Relaxed structures: SrGe2Sb2

In SrGe2Sb2, a fraction x of the Sr atoms was replaced by Ba. Every composition used one cell of 10 atoms with 2 of these sites, and the atoms and the lattice relaxed.

SrGe2Sb2 (C2/m), relaxed in r2SCAN (VASP):
{"group": "C2/m", "cell": {"a": 7.391, "b": 4.277, "c": 9.399, "beta": 105.17}, "sites": [["Ge", "4i", 0.2018, 0, 0.6079], ["Sb", "4i", 0.0829, 0.5, 0.7514], ["Sr", "2a", 0, 0, 0]]}

SrGe2Sb2 (C2/m), relaxed in PBEsol (VASP):
{"group": "C2/m", "cell": {"a": 7.359, "b": 4.261, "c": 9.12, "beta": 105.53}, "sites": [["Ge", "4i", 0.1998, 0, 0.6009], ["Sb", "4i", 0.0816, 0.5, 0.7479], ["Sr", "2a", 0, 0, 0]]}

BaSrGe4Sb4 (P2/m), relaxed in r2SCAN (VASP):
{"group": "P2/m", "cell": {"a": 7.467, "b": 4.325, "c": 9.488, "beta": 105.08}, "sites": [["Ba", "1a", 0, 0, 0], ["Ge", "2m", 0.2008, 0, 0.6022], ["Ge", "2n", 0.2936, 0.5, 0.3861], ["Sb", "2m", 0.4245, 0, 0.2516], ["Sb", "2n", 0.0887, 0.5, 0.7441], ["Sr", "1e", 0.5, 0.5, 0]]}

BaSrGe4Sb4 (P2/m), relaxed in PBEsol (VASP):
{"group": "P2/m", "cell": {"a": 7.4, "b": 4.291, "c": 9.25, "beta": 105.32}, "sites": [["Ba", "1a", 0, 0, 0], ["Ge", "2m", 0.1975, 0, 0.5949], ["Ge", "2n", 0.2972, 0.5, 0.3939], ["Sb", "2m", 0.4261, 0, 0.2546], ["Sb", "2n", 0.0872, 0.5, 0.7416], ["Sr", "1e", 0.5, 0.5, 0]]}

BaSrGe4Sb4 (P2/m), relaxed in N12 (VASP):
{"group": "P2/m", "cell": {"a": 7.379, "b": 4.283, "c": 9.261, "beta": 105.23}, "sites": [["Ba", "1a", 0, 0, 0], ["Ge", "2m", 0.1971, 0, 0.5939], ["Ge", "2n", 0.2967, 0.5, 0.3926], ["Sb", "2m", 0.4279, 0, 0.2566], ["Sb", "2n", 0.0873, 0.5, 0.7391], ["Sr", "1e", 0.5, 0.5, 0]]}

BaSrGe4Sb4 (P2/m), relaxed in vdW-DF-cx (SIESTA):
{"group": "P2/m", "cell": {"a": 7.498, "b": 4.349, "c": 9.348, "beta": 105.38}, "sites": [["Ba", "1a", 0, 0, 0], ["Ge", "2m", 0.1993, 0, 0.5989], ["Ge", "2n", 0.2964, 0.5, 0.3895], ["Sb", "2m", 0.4246, 0, 0.2491], ["Sb", "2n", 0.0893, 0.5, 0.7463], ["Sr", "1e", 0.5, 0.5, 0]]}

BaGe2Sb2 (C2/m), relaxed in r2SCAN (VASP):
{"group": "C2/m", "cell": {"a": 7.519, "b": 4.358, "c": 9.628, "beta": 105.05}, "sites": [["Ba", "2a", 0, 0, 0], ["Ge", "4i", 0.2012, 0, 0.6078], ["Sb", "4i", 0.0794, 0.5, 0.742]]}

BaGe2Sb2 (C2/m), relaxed in PBEsol (VASP):
{"group": "C2/m", "cell": {"a": 7.451, "b": 4.32, "c": 9.369, "beta": 105.3}, "sites": [["Ba", "2a", 0, 0, 0], ["Ge", "4i", 0.1986, 0, 0.6001], ["Sb", "4i", 0.0783, 0.5, 0.7393]]}
